Relaxed structures: SiO2

A uniaxial stress strained SiO2 along [001]. Positive strain is tensile. The atoms and the rest of the lattice relaxed, so that the only stress is the imposed one.

SiO2 (Pna21), -0.75% uniaxial strain along [001], relaxed in PBE (Quantum ESPRESSO):
{"group": "Pna2_1", "cell": {"a": 5.136, "b": 7.107, "c": 5.045}, "sites": [["O", "4a", 0.0133, 0.553, 0.3045], ["O", "4a", 0.1718, 0.2069, 0.4459], ["Si", "4a", 0.0372, 0.6253, 0.9996]]}

SiO2 (Pna21), -1.5% uniaxial strain along [001], relaxed in PBE (Quantum ESPRESSO):
{"group": "Pna2_1", "cell": {"a": 5.142, "b": 7.105, "c": 5.007}, "sites": [["O", "4a", 0.0136, 0.5555, 0.3078], ["O", "4a", 0.1737, 0.2079, 0.4428], ["Si", "4a", 0.0364, 0.6257, 0.9995]]}

SiO2 (Pna21), -2.25% uniaxial strain along [001], relaxed in PBE (Quantum ESPRESSO):
{"group": "Pna2_1", "cell": {"a": 5.146, "b": 7.101, "c": 4.969}, "sites": [["O", "4a", 0.014, 0.5578, 0.3109], ["O", "4a", 0.175, 0.2085, 0.4398], ["Si", "4a", 0.0359, 0.626, 0.9993]]}

SiO2 (Pna21), -2.25% uniaxial strain along [001], other dimensions held, relaxed in PBE (Quantum ESPRESSO):
{"group": "Pna2_1", "cell": {"a": 5.133, "b": 7.114, "c": 4.969}, "sites": [["O", "4a", 0.0142, 0.5573, 0.3106], ["O", "4a", 0.173, 0.2077, 0.4402], ["Si", "4a", 0.0368, 0.6259, 0.9992]]}
